Co4InAl (P-6m2)

Co4InAl was modelled from Ni4InGa (P-6m2; itself made from Ni2In by substitution) by replacing Ni by Co, then replacing Ga by Al.

How was it computed?
Structure relaxed by LDA in the program VASP. Relaxed separately: the machine-learned potential PET-OMat-S.

Computing times, on virtual CPUs of a shared server
Method | k-points | One run
LDA (VASP) | 10×10×8 | 4.1 min on 1 CPU
PET-OMat-S | n/a | under 1 s on 1 CPU
One run is the wall time to compute the 6-atom cell from scratch, at fixed geometry with those k-points, plus any analysis of its bands, orbitals and charges, which differs between methods.

A machine-learned potential finds that this structure, once disturbed, distorts and gains at least 125 meV per atom. The density of states is a broadened average over interpolated bands, and can be 20% or more from the value at the Fermi level itself. Bulk Co4InAl was computed with parallel spins. At its relaxed geometry under LDA, one antiparallel start ends within 15 meV per magnetic atom, so the true order is left open.

Where are the atoms?
Hexagonal, P-6m2 (No. 187), with a = 4.120 Å, c = 4.883 Å
Co 2g (0, 0, 0.237), 1f (2/3, 1/3, 1/2), 1c (1/3, 2/3, 0)
Al 1e (2/3, 1/3, 0)
In 1d (1/3, 2/3, 1/2)

What does the calculation predict?
Property | Method and value
Formation energy (eV/atom) | LDA gives 0.056, PET-OMat-S gives 0.092
Spin moment per atom (μB) | LDA gives 0.52
Volume per atom (Å³) | LDA gives 11.96, PET-OMat-S gives 12.96
Bulk modulus (GPa) | PET-OMat-S gives 147
Density of states at E_F (states/eV per atom) | LDA gives 1.71

It has no band gap in LDA, and the states at the Fermi level are mainly Co d.

What is known of its stability?
At 0 K, PET-OMat-S finds it unstable, with imaginary vibration at the zone centre (down to 133i cm⁻¹). In LDA it is unstable against its elements.